Relaxed structures: Si3C2Ge

Hydrostatic pressure was applied to Si3C2Ge. The atoms and the lattice relaxed at each pressure.

Si3C2Ge (Cm), at 3 GPa, relaxed in PBEsol (VASP):
{"group": "Cm", "cell": {"a": 16.915, "b": 2.891, "c": 6.658, "beta": 109.58}, "sites": [["C", "2a", 0.0402, 0.5, 0.1784], ["C", "2a", 0.2206, 0.5, 0.0859], ["C", "2a", 0.2501, 0, 0.2087], ["C", "2a", 0.3732, 0.5, 0.9066], ["Ge", "2a", 0.0844, 0, 0.3796], ["Ge", "2a", 0.096, 0.5, 0.963], ["Si", "2a", 0.0234, 0, 0.6633], ["Si", "2a", 0.2353, 0, 0.4996], ["Si", "2a", 0.2544, 0.5, 0.8316], ["Si", "2a", 0.3681, 0, 0.3362], ["Si", "2a", 0.3796, 0.5, 0.6314], ["Si", "2a", 0.4245, 0, 0.0658]]}

Si3C2Ge (Cm), at 6 GPa, relaxed in PBEsol (VASP):
{"group": "Cm", "cell": {"a": 16.81, "b": 2.866, "c": 6.623, "beta": 109.65}, "sites": [["C", "2a", 0.1272, 0, 0.0924], ["C", "2a", 0.2498, 0.5, 0.7919], ["C", "2a", 0.2794, 0, 0.9141], ["C", "2a", 0.4593, 0, 0.822], ["Ge", "2a", 0.4042, 0, 0.0383], ["Ge", "2a", 0.4151, 0.5, 0.6193], ["Si", "2a", 0.0751, 0.5, 0.9332], ["Si", "2a", 0.1209, 0, 0.3675], ["Si", "2a", 0.1311, 0.5, 0.6625], ["Si", "2a", 0.2464, 0, 0.1697], ["Si", "2a", 0.2642, 0.5, 0.5002], ["Si", "2a", 0.4774, 0.5, 0.339]]}

Si3C2Ge (Cm), at 9 GPa, relaxed in PBEsol (VASP):
{"group": "Cm", "cell": {"a": 16.715, "b": 2.845, "c": 6.593, "beta": 109.71}, "sites": [["C", "2a", 0.1275, 0, 0.0919], ["C", "2a", 0.2495, 0.5, 0.792], ["C", "2a", 0.2793, 0, 0.9139], ["C", "2a", 0.4591, 0, 0.8226], ["Ge", "2a", 0.4042, 0, 0.0393], ["Ge", "2a", 0.4148, 0.5, 0.6186], ["Si", "2a", 0.075, 0.5, 0.9323], ["Si", "2a", 0.1211, 0, 0.3666], ["Si", "2a", 0.1304, 0.5, 0.661], ["Si", "2a", 0.247, 0, 0.1708], ["Si", "2a", 0.2641, 0.5, 0.5002], ["Si", "2a", 0.4779, 0.5, 0.3408]]}
